Computed properties of TaNbRuN3 (Amm2)

TaNbRuN3 was derived from TaNbVN3 (Amm2; itself made from NbN by substitution) by replacing V by Ru.

Structure relaxed by PBEsol in our DFT code. Relaxed separately: the machine-learned potential PET-OMAD-S.

Computing times, on virtual CPUs of a shared AMD EPYC server
Method | k-points | One run
PBEsol (our DFT code) | 14×13×13 | 97 s on 1 CPU
r2SCAN (our DFT code) | 14×13×13 | 2.3 min on 1 CPU
HSE06 (our DFT code) | 11×11×11 | 60 s on 8 CPUs
HSEsol (our DFT code) | 11×11×11 | 68 s on 8 CPUs
RPA@r2SCAN (VASP) | n/a | not given
PET-OMAD-S | n/a | under 1 s on 1 CPU
One run is the wall time to compute the 6-atom cell from scratch, at fixed geometry with those k-points, plus any analysis of its bands, orbitals and charges, which differs between methods. The RPA's time for a cell covers about twenty starts of its program, on the primitive cell and several k-meshes, which count as one run.

A machine-learned potential finds that this structure, once disturbed, distorts and gains at least 99 meV per atom. The plasma energy is the unscreened one, from the bands' slopes on the Fermi surface, which was sampled on a fine grid of its own, and not on the k-mesh. It is not the plasmon's energy, which is shifted by transitions between bands. Among metals that have been measured, Drude fits to optical data mostly come within 10% of such values for simple and noble metals. They are up to about 40% lower for transition metals and their compounds, and lower still for strongly correlated ones. The mean over directions is a root mean square. Spin-orbit coupling can matter with Ta: in tests on metals with 5d elements, it lowered the plasma energy by 5% typically and 17% at most. The product ρλ of resistivity and mean free path follows from the Fermi surface alone, which was sampled on a fine grid of its own, and not on the k-mesh. It assumes one mean free path λ for all electrons, and gives neither ρ nor λ by itself. The smaller it is, the less resistivity a thin film's or wire's surfaces add. As a guide to real films it is rough: among metals that have been measured, fits to resistivity against thickness match it for some, and are larger for most, at times tenfold. The mean over directions is a harmonic one. Spin-orbit coupling can matter with Ta: in tests on W and Pt, it raised ρλ by 10 to 25%.

The crystal is orthorhombic (Amm2). Its primitive cell in extended XYZ format, in Å:
6
Lattice="-2.8424 0 0 0 2.8967 0 0 -1.4483 -7.7022" pbc="T T T"
N 0 1.448 -1.053
N 0 0 -3.468
N 0 1.448 -5.98
Ru -1.421 0 -6.592
Nb -1.421 0 -1.701
Ta -1.421 1.448 -4.313

Property | Method and value
Formation energy (eV/atom) | PBEsol gives −0.687, PET-OMAD-S gives −0.698
Volume per atom (Å³) | PBEsol gives 10.57, PET-OMAD-S gives 10.45
Drude plasma energy (mean over directions), in eV | PBEsol gives 3.32
Resistivity times mean free path, ρλ (mean over directions), in 10⁻¹⁶ Ω m² | PBEsol gives 17.0

It has no band gap in PBEsol, and the states at the Fermi level are mainly Ru d. It has none in HSE06 or HSEsol either. r2SCAN in our DFT code disagrees on the resistivity times mean free path, ρλ (mean over directions), giving 21.4 × 10⁻¹⁶ Ω m².

At 0 K, PBEsol finds it unstable, with imaginary vibration at the zone centre (down to 99i cm⁻¹). The RPA's numerical error is about 5 meV per atom in a crystal with a clear gap and 15 in one without, or at times three times that, so it doesn't resolve smaller differences. In RPA@r2SCAN (VASP), at the PBEsol geometry and so with some strain energy, this crystal's formation energy from the elements is −0.563 eV/atom.